Crystal record: Ba2MnSn2O7 (P-421m)

The starting structure is that of Ba2CoGe2O7 (P-421m), with Co replaced by Mn, and Ge replaced by Sn.

VASP relaxed the atoms and the lattice in PBE+U, with PBE PAW potentials (O, Mn_pv, Sn_d, Ba_sv_GW), a 520 eV cutoff, Gaussian smearing of 0.05 eV, U = 3.9 eV on Mn d and 3×3×4 k-points along the computed cell's own vectors. r2SCAN was run once at that geometry, with no U, from the same starting spins. The spins are collinear and spin–orbit coupling is left out, so no moment has an orbital part. An atom's moment is the part within a sphere round it, so the atoms' moments needn't add up to the cell's. In a test, such moments on V to Ni lay typically 0.2 to 0.4 μB from measured ordered moments. In a test, a search of spin orders like the one below ended with antiparallel spins for three in four known antiferromagnets, and with parallel ones for seven in eight ferromagnets.

Computing times, on virtual CPUs of a shared server
Method | k-points | Work | Runs | Total CPU time
PBE+U (VASP) | 3×3×4 | 1 cell of 24 atoms, relaxed | 4 | 2.1 h
r2SCAN (VASP) | 3×3×4 | 1 cell of 24 atoms, fixed geometry | 1 | 68 min
A total includes any relaxation, mostly from another method's geometry, and further runs for band edges, spin states, other properties or references, whose cells and meshes can differ.

The PBE+U formation energy is against the pure elements, each relaxed by the same method but with no U on Mn. It includes the fitted corrections of Wang et al. (2021) that the Materials Project uses: −0.687 eV for each O and −1.668 eV for each Mn. In a test on known compounds, such values lay typically 0.05 eV per atom from measured enthalpies, and over 0.18 in one case of ten. It doesn't show whether the crystal is stable against other compounds.

The crystal is tetragonal (P-421m). Its 24-atom cell in fractional coordinates:
a, b, c = 8.844, 8.844, 5.88 Å; α, β, γ = 90°, 90°, 90°
O 0 0.5 0.1834
O 0.5 0 0.8166
O 0.1365 0.3635 0.7031
O 0.3635 0.8635 0.2969
O 0.8635 0.6365 0.7031
O 0.6365 0.1365 0.2969
O 0.0879 0.1693 0.2027
O 0.1693 0.9121 0.7973
O 0.9121 0.8307 0.2027
O 0.8307 0.0879 0.7973
O 0.5879 0.3307 0.7973
O 0.6693 0.5879 0.2027
O 0.4121 0.6693 0.7973
O 0.3307 0.4121 0.2027
Mn 0 0 0
Mn 0.5 0.5 0
Sn 0.1456 0.3544 0.0347
Sn 0.3544 0.8544 0.9653
Sn 0.8544 0.6456 0.0347
Sn 0.6456 0.1456 0.9653
Ba 0.3345 0.1655 0.4893
Ba 0.1655 0.6655 0.5107
Ba 0.6655 0.8345 0.4893
Ba 0.8345 0.3345 0.5107

Spin moments in μB, in the same order of atoms:
PBE+U: 0.00 0.00 0.00 0.00 0.00 0.00 0.02 0.02 0.02 0.02 −0.02 −0.02 −0.02 −0.02 4.57 −4.57 0.00 0.00 0.00 0.00 0.00 0.00 0.00 0.00
r2SCAN: 0.00 0.00 0.00 0.00 0.00 0.00 0.04 0.04 0.04 0.04 −0.04 −0.04 −0.04 −0.04 4.46 −4.46 0.00 0.00 0.00 0.00 0.00 0.00 0.00 0.00

Net spin moment of the 24-atom cell: PBE+U gives 0.00 μB, r2SCAN gives 0.00 μB
Formation energy: PBE+U gives −2.405 eV/atom
Volume: PBE+U gives 19.16 Å³ per atom

In PBE+U the state given has antiparallel spins that cancel, and a gap at the computed k-points. Its spins started with sizes of 5 μB on Mn. The crystal was first relaxed from a start with parallel spins, and one other pattern of signs was then tried at that geometry. That lay 2 meV per atom of Mn below the first state, so it was relaxed in its turn and is the one given. The first had parallel spins, with a net moment of 10.00 μB for this cell. So small a difference leaves the true order open. The relaxation kept the symmetry of the atoms and their starting spins. Any distortions of under 0.02 Å were then averaged out.